Sr3ZnVO6 (Cc)

The starting structure is that of LiSr3RuO6 (R-3c), with Ru replaced by V, and Li replaced by Zn.

Method
VASP relaxed the atoms and the lattice in PBE+U, with PBE PAW potentials (O, V_pv, Zn, Sr_sv), a 520 eV cutoff, Gaussian smearing of 0.05 eV, U = 3.25 eV on V d and 4×4×4 k-points along the computed cell's own vectors. r2SCAN was run once at that geometry, with no U, from the same starting spins. The spins are collinear and spin–orbit coupling is left out, so no moment has an orbital part. An atom's moment is the part within a sphere round it, so the atoms' moments needn't add up to the cell's. In a test, such moments on V to Ni lay typically 0.2 to 0.4 μB from measured ordered moments. In a test, a search of spin orders like the one below ended with antiparallel spins for three in four known antiferromagnets, and with parallel ones for seven in eight ferromagnets.

Computing times, on virtual CPUs of a shared Intel Xeon server
Method | k-points | Work | Runs | Total CPU time
PBE+U (VASP) | 4×4×4 | 1 cell of 22 atoms, relaxed | 19 | 19 h
r2SCAN (VASP) | 4×4×4 | 1 cell of 22 atoms, fixed geometry | 1 | 72 min
A total includes any relaxation, mostly from another method's geometry, and further runs for band edges, spin states, other properties or references, whose cells and meshes can differ.

The relaxed crystal lies within 0.1 Å of the higher symmetry C2/c. In a test of crystals so near a higher symmetry, about one in twenty had stopped over 1 meV per atom short of its minimum. The PBE+U formation energy is against the pure elements, each relaxed by the same method but with no U on V. It includes the fitted corrections of Wang et al. (2021) that the Materials Project uses: −0.687 eV for each O and −1.700 eV for each V. In a test on known compounds, such values lay typically 0.05 eV per atom from measured enthalpies, and over 0.18 in one case of ten. It doesn't show whether the crystal is stable against other compounds.

Structure
The crystal is monoclinic (Cc). Its 22-atom cell in fractional coordinates:
a, b, c = 6.536, 6.849, 6.849 Å; α, β, γ = 91.74°, 93.23°, 93.23°
O 0.4745 0.5949 0.7839
O 0.0238 0.7151 0.9043
O 0.8993 0.0476 0.7228
O 0.7235 0.9297 0.0559
O 0.7745 0.4419 0.5683
O 0.5984 0.7764 0.4522
O 0.2235 0.5549 0.4307
O 0.3993 0.2217 0.5487
O 0.2745 0.0673 0.943
O 0.0984 0.9511 0.2774
O 0.9745 0.2828 0.096
O 0.5238 0.4032 0.2161
V 0.9999 0.9995 0.0003
V 0.4999 0.4992 0.5005
Zn 0.2482 0.2415 0.2611
Zn 0.7482 0.7601 0.7425
Sr 0.6084 0.2511 0.8905
Sr 0.2485 0.8888 0.6098
Sr 0.1084 0.3895 0.7522
Sr 0.7485 0.1088 0.3898
Sr 0.3893 0.7464 0.1099
Sr 0.8893 0.6089 0.2474

Spin moments in μB, in the same order of atoms:
PBE+U: 0.00 0.00 0.00 −0.03 −0.03 0.00 −0.03 0.00 −0.03 0.00 0.00 0.00 1.00 1.00 0.01 0.01 0.00 0.00 0.00 0.00 0.00 0.00
r2SCAN: 0.00 0.00 0.01 −0.04 −0.04 0.01 −0.04 0.01 −0.04 0.01 0.00 0.00 0.97 0.97 0.01 0.01 0.00 0.00 0.00 0.00 0.00 0.00

Results
Property | Method and value
Net spin moment of the 22-atom cell | PBE+U gives 2.00 μB, r2SCAN gives 1.99 μB
Formation energy | PBE+U gives −2.771 eV/atom
Volume | PBE+U gives 13.88 Å³ per atom

In PBE+U the state given has parallel spins, and a gap at the computed k-points. Its spins started with sizes of 3 μB on V. The crystal was first relaxed from a start with parallel spins, and one other pattern of signs was then tried at that geometry. The first state was taken further. The other had antiparallel spins that cancel, and lay 64 meV per atom of V above it. An order that wasn't tried may lie lower. While the symmetry was kept, the lowest of these states had partly filled d levels and no gap. So it was relaxed again with no symmetry, which lets the d orbitals fill otherwise. That lowered it by 46 meV per atom, and gave the structure and values here. The orders weren't compared again. Any distortions of under 0.02 Å were then averaged out. The crystal started in the space group R-3c and ended in Cc. That change may belong to this one state at 0 K, and need not be seen in a sample.